Computed properties of CaBiO2Cl (Cmcm)

This crystal was modelled from PbBiO2Cl (Cmcm) by replacing Pb by Ca.

The geometry is from r2SCAN (our DFT code, 500 eV cutoff) under symmetry constraints. Single-point runs followed with the hybrid HSE06 (VASP). Values from PBEsol (our DFT code) follow a separate relaxation.

Computing times, on virtual CPUs of a shared AMD EPYC server
Method | k-points | One run
r2SCAN (our DFT code) | 5×5×5 | 56 s on 1 CPU
PBEsol (our DFT code) | 5×5×5 | 23 s on 1 CPU
r2SCAN+rVV10 (VASP) | 5×5×5 | not given
MVS (VASP) | 5×5×5 | not given
HSEsol (our DFT code) | 3×3×3 | 47 s on 1 CPU
HSE06 (VASP) | 3×3×3 | not given
HSE06+BSE (VASP) | 5×5×4 | not given
One run is the wall time to compute the 10-atom cell from scratch, at fixed geometry with those k-points, plus any analysis of its bands, orbitals and charges, which differs between methods. The time of a method with +BSE in its name includes its semilocal bands and screening, but not the run whose gap it borrows.

A machine-learned potential finds that this structure, once disturbed, distorts and gains at least 33 meV per atom. Spin-orbit coupling is left out of the properties listed below, though the crystal holds Bi.

Property | r2SCAN | HSE06 | PBEsol
Band gap (eV) | 3.95 | 4.57 | 3.39
Formation energy (eV/atom) | −2.210 | n/a | −2.067
Volume per atom (Å³) | 18.66 | n/a | 18.23
Mean static permittivity | n/a | n/a | 23.1
Harmonic-mean electron mass (m_e) | 0.719 | n/a | 0.695
Harmonic-mean hole mass (m_e) | 2.34 | n/a | n/a

In r2SCAN the gap is indirect; the valence edge is mainly O p. Excitons were added by the Bethe-Salpeter equation (HSE06+BSE, in VASP), on r2SCAN bands moved rigidly to the gap of HSE06. In tests, such excitons' binding energies lay 10 to 90% above those of published calculations. The ions are held still. In a polar crystal their screening weakens the real binding, at times severalfold if it is well under 1 eV. The equation's k-mesh and limited bands can put its refractive index 5% off, or 10% near the absorption edge. HSE06's gap is often 1 to 3 eV too narrow in a wide-gap crystal, and about 1 eV in a thin film, which puts the excitons too low by as much, and an index up to 15% too high. In HSE06+BSE, the lowest direct exciton's binding energy is 0.79 eV and the mean refractive index at 589 nm is 2.19. The binding energy counts from the smallest direct gap, and that exciton is dark or weak.

A sample of this composition has been made, with a cell that fits P21/m (Fray et al., 1997).

At 0 K, PBEsol finds it unstable against strain.

The crystal is orthorhombic (Cmcm). Its primitive cell in POSCAR format:
CaBiO2Cl
1.0
2.7968 -6.0352 0
2.7968 6.0352 0
0 0 5.5268
O Cl Ca Bi
4 2 2 2
Direct
0.2603 0.2603 0
0.7397 0.7397 0
0.7397 0.7397 0.5
0.2603 0.2603 0.5
0.2439 0.7561 0.25
0.7561 0.2439 0.75
0.9047 0.0953 0.25
0.0953 0.9047 0.75
0.5878 0.4122 0.25
0.4122 0.5878 0.75

Bi has 4 Cl at 3.37 to 3.43 and 4 O at 2.20 Å.